Relaxed structures: La3Au3Bi4

In La3Au3Bi4, every Au atom was replaced by Li, Ag or Hg. Each began in the structure of La3Au3Bi4, and the atoms and the lattice relaxed within its symmetry.

La3Au3Bi4 (I-43d), relaxed in r2SCAN (VASP):
{"group": "I-43d", "cell": {"a": 10.391}, "sites": [["Au", "12a", 0, 0.25, 0.375], ["Bi", "16c", 0.0867, 0.4133, 0.5867], ["La", "12b", 0, 0.25, 0.875]]}

La3Li3Bi4 (I-43d), relaxed in r2SCAN (VASP):
{"group": "I-43d", "cell": {"a": 10.251}, "sites": [["Bi", "16c", 0.0743, 0.4257, 0.5743], ["La", "12b", 0, 0.25, 0.875], ["Li", "12a", 0, 0.25, 0.375]]}

La3Ag3Bi4 (I-43d), relaxed in r2SCAN (VASP):
{"group": "I-43d", "cell": {"a": 10.412}, "sites": [["Ag", "12a", 0, 0.25, 0.375], ["Bi", "16c", 0.0844, 0.4156, 0.5844], ["La", "12b", 0, 0.25, 0.875]]}

La3Hg3Bi4 (I-43d), relaxed in PBEsol (VASP):
{"group": "I-43d", "cell": {"a": 10.563}, "sites": [["Bi", "16c", 0.0945, 0.4055, 0.5945], ["Hg", "12a", 0, 0.25, 0.375], ["La", "12b", 0, 0.25, 0.875]]}

La3Hg3Bi4 (I-43d), held on the lattice of La3Au3Bi4, relaxed in r2SCAN (VASP):
{"group": "I-43d", "cell": {"a": 10.391}, "sites": [["Bi", "16c", 0.096, 0.404, 0.596], ["Hg", "12a", 0, 0.25, 0.375], ["La", "12b", 0, 0.25, 0.875]]}

La3Hg3Bi4 (I-43d), held on the lattice of La3Au3Bi4, relaxed in PBEsol (VASP):
{"group": "I-43d", "cell": {"a": 10.257}, "sites": [["Bi", "16c", 0.0972, 0.4028, 0.5972], ["Hg", "12a", 0, 0.25, 0.375], ["La", "12b", 0, 0.25, 0.875]]}
